Relaxed structures: Pb3CdS4

Biaxial strain was applied to Pb3CdS4 in the (001) plane. Positive strain is tensile. Indices refer to the conventional cell of the ordered crystal (Pmmm). On the cubic axes of the simpler crystal in which Cd and Pb aren't told apart, (001) is of the type {110}. The atoms and the rest of the lattice relaxed, so that the only stress is the imposed one.

Pb3CdS4 (Pmmm), relaxed in revPBE (VASP):
{"group": "Pmmm", "cell": {"a": 4.177, "b": 5.98, "c": 8.403}, "sites": [["Cd", "1c", 0, 0, 0.5], ["Pb", "1a", 0, 0, 0], ["Pb", "2t", 0.5, 0.5, 0.2562], ["S", "1e", 0, 0.5, 0], ["S", "1g", 0, 0.5, 0.5], ["S", "2s", 0.5, 0, 0.2721]]}

Pb3CdS4 (Pmmm), -1% biaxial strain in the (001) plane, relaxed in r2SCAN (VASP):
{"group": "Pmmm", "cell": {"a": 4.07, "b": 5.83, "c": 8.355}, "sites": [["Cd", "1c", 0, 0, 0.5], ["Pb", "1a", 0, 0, 0], ["Pb", "2t", 0.5, 0.5, 0.2562], ["S", "1e", 0, 0.5, 0], ["S", "1g", 0, 0.5, 0.5], ["S", "2s", 0.5, 0, 0.2735]]}

Pb3CdS4 (Pmmm), -1% biaxial strain in the (001) plane, relaxed in PBE (GPAW):
{"group": "Pmmm", "cell": {"a": 4.091, "b": 5.859, "c": 8.386}, "sites": [["Cd", "1c", 0, 0, 0.5], ["Pb", "1a", 0, 0, 0], ["Pb", "2t", 0.5, 0.5, 0.2561], ["S", "1e", 0, 0.5, 0], ["S", "1g", 0, 0.5, 0.5], ["S", "2s", 0.5, 0, 0.2735]]}

Pb3CdS4 (Pmmm), -1% biaxial strain in the (001) plane, relaxed in revPBE (VASP):
{"group": "Pmmm", "cell": {"a": 4.135, "b": 5.921, "c": 8.467}, "sites": [["Cd", "1c", 0, 0, 0.5], ["Pb", "1a", 0, 0, 0], ["Pb", "2t", 0.5, 0.5, 0.2562], ["S", "1e", 0, 0.5, 0], ["S", "1g", 0, 0.5, 0.5], ["S", "2s", 0.5, 0, 0.2723]]}

Pb3CdS4 (Pmmm), +1% biaxial strain in the (001) plane, relaxed in r2SCAN (VASP):
{"group": "Pmmm", "cell": {"a": 4.152, "b": 5.948, "c": 8.225}, "sites": [["Cd", "1c", 0, 0, 0.5], ["Pb", "1a", 0, 0, 0], ["Pb", "2t", 0.5, 0.5, 0.256], ["S", "1e", 0, 0.5, 0], ["S", "1g", 0, 0.5, 0.5], ["S", "2s", 0.5, 0, 0.2731]]}

Pb3CdS4 (Pmmm), +1% biaxial strain in the (001) plane, relaxed in PBE (GPAW):
{"group": "Pmmm", "cell": {"a": 4.174, "b": 5.977, "c": 8.258}, "sites": [["Cd", "1c", 0, 0, 0.5], ["Pb", "1a", 0, 0, 0], ["Pb", "2t", 0.5, 0.5, 0.256], ["S", "1e", 0, 0.5, 0], ["S", "1g", 0, 0.5, 0.5], ["S", "2s", 0.5, 0, 0.2731]]}

Pb3CdS4 (Pmmm), +1% biaxial strain in the (001) plane, relaxed in revPBE (VASP):
{"group": "Pmmm", "cell": {"a": 4.219, "b": 6.04, "c": 8.342}, "sites": [["Cd", "1c", 0, 0, 0.5], ["Pb", "1a", 0, 0, 0], ["Pb", "2t", 0.5, 0.5, 0.2561], ["S", "1e", 0, 0.5, 0], ["S", "1g", 0, 0.5, 0.5], ["S", "2s", 0.5, 0, 0.2719]]}

Pb3CdS4 (Pmmm), +2% biaxial strain in the (001) plane, relaxed in r2SCAN (VASP):
{"group": "Pmmm", "cell": {"a": 4.193, "b": 6.006, "c": 8.164}, "sites": [["Cd", "1c", 0, 0, 0.5], ["Pb", "1a", 0, 0, 0], ["Pb", "2t", 0.5, 0.5, 0.2559], ["S", "1e", 0, 0.5, 0], ["S", "1g", 0, 0.5, 0.5], ["S", "2s", 0.5, 0, 0.2729]]}

Pb3CdS4 (Pmmm), +2% biaxial strain in the (001) plane, relaxed in PBE (GPAW):
{"group": "Pmmm", "cell": {"a": 4.215, "b": 6.036, "c": 8.198}, "sites": [["Cd", "1c", 0, 0, 0.5], ["Pb", "1a", 0, 0, 0], ["Pb", "2t", 0.5, 0.5, 0.2559], ["S", "1e", 0, 0.5, 0], ["S", "1g", 0, 0.5, 0.5], ["S", "2s", 0.5, 0, 0.2728]]}

Pb3CdS4 (Pmmm), +2% biaxial strain in the (001) plane, relaxed in revPBE (VASP):
{"group": "Pmmm", "cell": {"a": 4.261, "b": 6.1, "c": 8.283}, "sites": [["Cd", "1c", 0, 0, 0.5], ["Pb", "1a", 0, 0, 0], ["Pb", "2t", 0.5, 0.5, 0.256], ["S", "1e", 0, 0.5, 0], ["S", "1g", 0, 0.5, 0.5], ["S", "2s", 0.5, 0, 0.2717]]}

Pb3CdS4 (Pmmm), +2% biaxial strain in the (001) plane, other dimensions held, relaxed in r2SCAN (VASP):
{"group": "Pmmm", "cell": {"a": 4.193, "b": 6.006, "c": 8.288}, "sites": [["Cd", "1c", 0, 0, 0.5], ["Pb", "1a", 0, 0, 0], ["Pb", "2t", 0.5, 0.5, 0.2564], ["S", "1e", 0, 0.5, 0], ["S", "1g", 0, 0.5, 0.5], ["S", "2s", 0.5, 0, 0.2733]]}

Pb3CdS4 (Pmmm), +2% biaxial strain in the (001) plane, other dimensions held, relaxed in PBE (GPAW):
{"group": "Pmmm", "cell": {"a": 4.215, "b": 6.036, "c": 8.32}, "sites": [["Cd", "1c", 0, 0, 0.5], ["Pb", "1a", 0, 0, 0], ["Pb", "2t", 0.5, 0.5, 0.2564], ["S", "1e", 0, 0.5, 0], ["S", "1g", 0, 0.5, 0.5], ["S", "2s", 0.5, 0, 0.2732]]}

Pb3CdS4 (Pmmm), +2% biaxial strain in the (001) plane, other dimensions held, relaxed in revPBE (VASP):
{"group": "Pmmm", "cell": {"a": 4.261, "b": 6.1, "c": 8.403}, "sites": [["Cd", "1c", 0, 0, 0.5], ["Pb", "1a", 0, 0, 0], ["Pb", "2t", 0.5, 0.5, 0.2564], ["S", "1e", 0, 0.5, 0], ["S", "1g", 0, 0.5, 0.5], ["S", "2s", 0.5, 0, 0.272]]}
